Trigonal NbVN2 from first principles

NbVN2 was modelled from NbMoN2 (P-3m1; itself made from MoN by substitution) by replacing Mo by V.

The geometry is from PBEsol (VASP, 520 eV cutoff) under symmetry constraints. Values from the machine-learned potential PET-OMat-S follow a separate relaxation.

Computing times, on virtual CPUs of a shared server
Method | k-points | One run
PBEsol (VASP) | 15×15×7 | 71 s on 1 CPU
revTPSS (VASP) | 15×15×7 | 3.5 min on 1 CPU
PET-OMat-S | n/a | under 1 s on 1 CPU
One run is the wall time to compute the 4-atom cell from scratch, at fixed geometry with those k-points, plus any analysis of its bands, orbitals and charges, which differs between methods.

The density of states is a broadened average over interpolated bands, and can be 20% or more from the value at the Fermi level itself. The Fermi velocity is from interpolated bands, which at times puts it 10 to 20% too low.

The crystal is trigonal (P-3m1). Its primitive cell in POSCAR format:
NbVN2
1.0
0 2.4458 1.4121
0 -2.4458 1.4121
5.5315 0 0
N Nb V
2 1 1
Direct
0.6667 0.3333 0.2304
0.3333 0.6667 0.7696
0 0 0.5
0 0 0

At 0 K, PET-OMat-S finds it unstable, with imaginary vibration in a supercell of 16 atoms (down to 63i cm⁻¹).

Property | PBEsol | PET-OMat-S
Formation energy (eV/atom) | −1.213 | −0.972
Volume per atom (Å³) | 9.55 | 9.99
Bulk modulus (GPa) | n/a | 298
Density of states at E_F (states/eV per atom) | 0.44 | n/a
Mean Fermi velocity (10⁵ m/s) | 2.8 | n/a

It has no band gap in PBEsol, and the states at the Fermi level are mainly V d and Nb d.